Relaxed structures: Ni5SbTe2

Hydrostatic pressure was applied to Ni5SbTe2. The atoms and the lattice relaxed at each pressure.

Ni5SbTe2 (I4/mmm), relaxed in LDA (VASP):
{"group": "I4/mmm", "cell": {"a": 3.708, "c": 18.562}, "sites": [["Ni", "2a", 0, 0, 0], ["Ni", "8g", 0, 0.5, 0.0944], ["Sb", "2b", 0, 0, 0.5], ["Te", "4e", 0, 0, 0.1822]]}

Ni5SbTe2 (I4/mmm), at 2 GPa, relaxed in r2SCAN+rVV10 (our DFT code):
{"group": "I4/mmm", "cell": {"a": 3.74, "c": 18.65}, "sites": [["Ni", "2a", 0, 0, 0], ["Ni", "8g", 0, 0.5, 0.0939], ["Sb", "2b", 0, 0, 0.5], ["Te", "4e", 0, 0, 0.181]]}

Ni5SbTe2 (I4/mmm), at 2 GPa, relaxed in rVV10 (our DFT code):
{"group": "I4/mmm", "cell": {"a": 3.811, "c": 18.924}, "sites": [["Ni", "2a", 0, 0, 0], ["Ni", "8g", 0, 0.5, 0.095], ["Sb", "2b", 0, 0, 0.5], ["Te", "4e", 0, 0, 0.1827]]}

Ni5SbTe2 (I4/mmm), at 2 GPa, relaxed in LDA (VASP):
{"group": "I4/mmm", "cell": {"a": 3.676, "c": 18.363}, "sites": [["Ni", "2a", 0, 0, 0], ["Ni", "8g", 0, 0.5, 0.0961], ["Sb", "2b", 0, 0, 0.5], ["Te", "4e", 0, 0, 0.1854]]}

Ni5SbTe2 (I4/mmm), at 4 GPa, relaxed in r2SCAN+rVV10 (our DFT code):
{"group": "I4/mmm", "cell": {"a": 3.71, "c": 18.446}, "sites": [["Ni", "2a", 0, 0, 0], ["Ni", "8g", 0, 0.5, 0.0954], ["Sb", "2b", 0, 0, 0.5], ["Te", "4e", 0, 0, 0.184]]}

Ni5SbTe2 (I4/mmm), at 4 GPa, relaxed in rVV10 (our DFT code):
{"group": "I4/mmm", "cell": {"a": 3.777, "c": 18.747}, "sites": [["Ni", "2a", 0, 0, 0], ["Ni", "8g", 0, 0.5, 0.0964], ["Sb", "2b", 0, 0, 0.5], ["Te", "4e", 0, 0, 0.1853]]}

Ni5SbTe2 (I4/mmm), at 4 GPa, relaxed in LDA (VASP):
{"group": "I4/mmm", "cell": {"a": 3.65, "c": 18.225}, "sites": [["Ni", "2a", 0, 0, 0], ["Ni", "8g", 0, 0.5, 0.0972], ["Sb", "2b", 0, 0, 0.5], ["Te", "4e", 0, 0, 0.1875]]}

Ni5SbTe2 (I4/mmm), at 8 GPa, relaxed in r2SCAN+rVV10 (our DFT code):
{"group": "I4/mmm", "cell": {"a": 3.66, "c": 18.189}, "sites": [["Ni", "2a", 0, 0, 0], ["Ni", "8g", 0, 0.5, 0.0975], ["Sb", "2b", 0, 0, 0.5], ["Te", "4e", 0, 0, 0.1879]]}

Ni5SbTe2 (I4/mmm), at 8 GPa, relaxed in rVV10 (our DFT code):
{"group": "I4/mmm", "cell": {"a": 3.723, "c": 18.496}, "sites": [["Ni", "2a", 0, 0, 0], ["Ni", "8g", 0, 0.5, 0.0982], ["Sb", "2b", 0, 0, 0.5], ["Te", "4e", 0, 0, 0.1889]]}

Ni5SbTe2 (I4/mmm), at 8 GPa, relaxed in LDA (VASP):
{"group": "I4/mmm", "cell": {"a": 3.609, "c": 18.022}, "sites": [["Ni", "2a", 0, 0, 0], ["Ni", "8g", 0, 0.5, 0.0987], ["Sb", "2b", 0, 0, 0.5], ["Te", "4e", 0, 0, 0.1904]]}
